Relaxed structures: Pb2ScTaO6

The amount of Cl in Pb2ScTaO6 was varied, by putting it in place of one O atom (site 3 of 5) in cells of 20 and 10 atoms. In each cell the atoms and the lattice relaxed.

Cl substituting for O (site 3 of 5) in Pb2ScTaO6 (Pmm2), 8.33% Cl, spin-polarized, relaxed in r2SCAN (VASP):
20
Lattice="-4.8195 0 4.0174 -4.8195 0 -4.0174 0 -7.9743 0" pbc="T T T"
O -7.042 -5.843 -2.009
O -4.772 -3.987 -2.009
Ta -2.962 -3.987 -2.009
O -7.042 -2.131 -2.009
Sc -6.993 0 -2.009
O -4.922 0 -2.009
Sc -2.932 0 -2.009
O -2.173 0 -0.066
Pb -5.626 -5.974 0.025
Pb -0.807 -5.974 -0.025
O -7.369 -3.987 0.009
O -2.55 -3.987 -0.009
Pb -5.626 -2 0.025
Pb -0.807 -2 -0.025
O -6.993 0 0.066
O -7.161 -5.87 2.009
O -4.722 -3.987 2.009
Ta -2.902 -3.987 2.009
O -7.161 -2.104 2.009
Cl -4.675 0 2.009

Cl substituting for O (site 3 of 5) in Pb2ScTaO6 (Pmm2), 8.33% Cl, spin-polarized, relaxed in PBEsol (Quantum ESPRESSO):
20
Lattice="-4.7491 0 3.9957 -4.7491 0 -3.9957 0 -7.9351 0" pbc="T T T"
O -6.954 -5.824 -1.998
O -4.731 -3.968 -1.998
Ta -2.912 -3.968 -1.998
O -6.954 -2.111 -1.998
Sc -6.887 0 -1.998
O -4.843 0 -1.998
Sc -2.87 0 -1.998
O -2.15 0 -0.061
Pb -5.522 -5.95 0.022
Pb -0.773 -5.95 -0.022
O -7.262 -3.968 0.007
O -2.513 -3.968 -0.007
Pb -5.522 -1.985 0.022
Pb -0.773 -1.985 -0.022
O -6.899 0 0.061
O -7.055 -5.848 1.998
O -4.685 -3.968 1.998
Ta -2.858 -3.968 1.998
O -7.055 -2.087 1.998
Cl -4.627 0 1.998

Cl substituting for O (site 3 of 5) in Pb2ScTaO6 (Pmm2), 16.7% Cl, spin-polarized, relaxed in r2SCAN (VASP):
10
Lattice="0 0 3.9408 -5.7816 0 0 0 -7.5324 0" pbc="T T T"
Pb -0.994 -5.343 0
O -3.71 -3.766 0
Pb -0.994 -2.19 0
O -2.392 0 0
O -2.693 -5.431 1.97
O -5.564 -3.766 1.97
Ta -3.698 -3.766 1.97
O -2.693 -2.101 1.97
Cl -5.419 0 1.97
Sc -2.951 0 1.97

Cl substituting for O (site 3 of 5) in Pb2ScTaO6 (Pmm2), 16.7% Cl, spin-polarized, relaxed in PBEsol (Quantum ESPRESSO):
10
Lattice="0 0 3.9337 -5.6401 0 0 0 -7.5085 0" pbc="T T T"
Pb -0.951 -5.34 0
O -3.621 -3.754 0
Pb -0.951 -2.169 0
O -2.321 0 0
O -2.626 -5.432 1.967
O -5.468 -3.754 1.967
Ta -3.6 -3.754 1.967
O -2.626 -2.077 1.967
Cl -5.326 0 1.967
Sc -2.857 0 1.967
